Relaxed structures: C10H10Cl4N2Pt

Hydrostatic pressure was applied to C10H10Cl4N2Pt. The atoms and the lattice relaxed at each pressure.

C10H10Cl4N2Pt (C2/m), at 1 GPa, relaxed in r2SCAN+D3(BJ):
{"group": "C2/m", "cell": {"a": 9.923, "b": 11.554, "c": 6.666, "beta": 129.48}, "sites": [["C", "4i", 0.0445, 0, 0.1397], ["C", "8j", 0.0885, 0.1036, 0.2767], ["C", "8j", 0.1747, 0.1016, 0.5391], ["Cl", "8j", 0.113, 0.3593, 0.8141], ["H", "4i", 0.2184, 0.5, 0.1408], ["H", "8j", 0.0546, 0.187, 0.1835], ["H", "8j", 0.2087, 0.1783, 0.6555], ["N", "4i", 0.2155, 0, 0.6621], ["Pt", "2d", 0, 0.5, 0.5]]}

C10H10Cl4N2Pt (C2/m), at 1 GPa, relaxed in rVV10:
{"group": "C2/m", "cell": {"a": 9.999, "b": 11.544, "c": 6.677, "beta": 128.89}, "sites": [["C", "4i", 0.0446, 0, 0.1394], ["C", "8j", 0.0891, 0.1044, 0.2768], ["C", "8j", 0.1751, 0.1025, 0.539], ["Cl", "8j", 0.1153, 0.357, 0.817], ["H", "4i", 0.2181, 0.5, 0.1404], ["H", "8j", 0.055, 0.1884, 0.1837], ["H", "8j", 0.2088, 0.1799, 0.655], ["N", "4i", 0.2157, 0, 0.6622], ["Pt", "2d", 0, 0.5, 0.5]]}

C10H10Cl4N2Pt (C2/m), at 1 GPa, relaxed in HSE06+D3(BJ):
{"group": "C2/m", "cell": {"a": 9.994, "b": 11.495, "c": 6.619, "beta": 129.08}, "sites": [["C", "4i", 0.0448, 0, 0.1405], ["C", "8j", 0.0885, 0.1039, 0.2774], ["C", "8j", 0.175, 0.1016, 0.5404], ["Cl", "8j", 0.1124, 0.3593, 0.8139], ["H", "4i", 0.2173, 0.5, 0.1389], ["H", "8j", 0.0539, 0.1876, 0.184], ["H", "8j", 0.2089, 0.1788, 0.6571], ["N", "4i", 0.2161, 0, 0.6632], ["Pt", "2d", 0, 0.5, 0.5]]}

C10H10Cl4N2Pt (C2/m), at 2 GPa, relaxed in r2SCAN+D3(BJ):
{"group": "C2/m", "cell": {"a": 9.738, "b": 11.456, "c": 6.637, "beta": 129.68}, "sites": [["C", "4i", 0.0446, 0, 0.14], ["C", "8j", 0.0889, 0.1045, 0.2774], ["C", "8j", 0.1755, 0.1025, 0.5409], ["Cl", "8j", 0.1126, 0.3583, 0.8149], ["H", "4i", 0.2173, 0.5, 0.1379], ["H", "8j", 0.055, 0.1884, 0.1835], ["H", "8j", 0.2093, 0.1798, 0.6576], ["N", "4i", 0.2163, 0, 0.6641], ["Pt", "2d", 0, 0.5, 0.5]]}

C10H10Cl4N2Pt (C2/m), at 2 GPa, relaxed in rVV10:
{"group": "C2/m", "cell": {"a": 9.813, "b": 11.467, "c": 6.674, "beta": 129.46}, "sites": [["C", "4i", 0.0445, 0, 0.1396], ["C", "8j", 0.0891, 0.105, 0.2773], ["C", "8j", 0.1757, 0.1032, 0.5405], ["Cl", "8j", 0.1151, 0.3564, 0.8182], ["H", "4i", 0.2169, 0.5, 0.1376], ["H", "8j", 0.0551, 0.1895, 0.1835], ["H", "8j", 0.2094, 0.181, 0.6569], ["N", "4i", 0.2165, 0, 0.6641], ["Pt", "2d", 0, 0.5, 0.5]]}

C10H10Cl4N2Pt (C2/m), at 2 GPa, relaxed in HSE06+D3(BJ):
{"group": "C2/m", "cell": {"a": 9.789, "b": 11.402, "c": 6.611, "beta": 129.6}, "sites": [["C", "4i", 0.0448, 0, 0.1407], ["C", "8j", 0.0886, 0.1047, 0.2779], ["C", "8j", 0.1755, 0.1025, 0.5419], ["Cl", "8j", 0.1129, 0.3585, 0.8152], ["H", "4i", 0.2164, 0.5, 0.1361], ["H", "8j", 0.0537, 0.189, 0.1836], ["H", "8j", 0.2093, 0.1802, 0.659], ["N", "4i", 0.2169, 0, 0.6652], ["Pt", "2d", 0, 0.5, 0.5]]}
